Relaxed structures: MnPd3

In MnPd3, every Mn atom was replaced by Fe or Pt. Each began in the structure of MnPd3, and the atoms and the lattice relaxed within its symmetry.

PtPd3 (Pm-3m), held on the lattice of MnPd3, relaxed in PBE (VASP):
{"group": "Pm-3m", "cell": {"a": 3.921}, "sites": [["Pd", "3c", 0, 0.5, 0.5], ["Pt", "1a", 0, 0, 0]]}
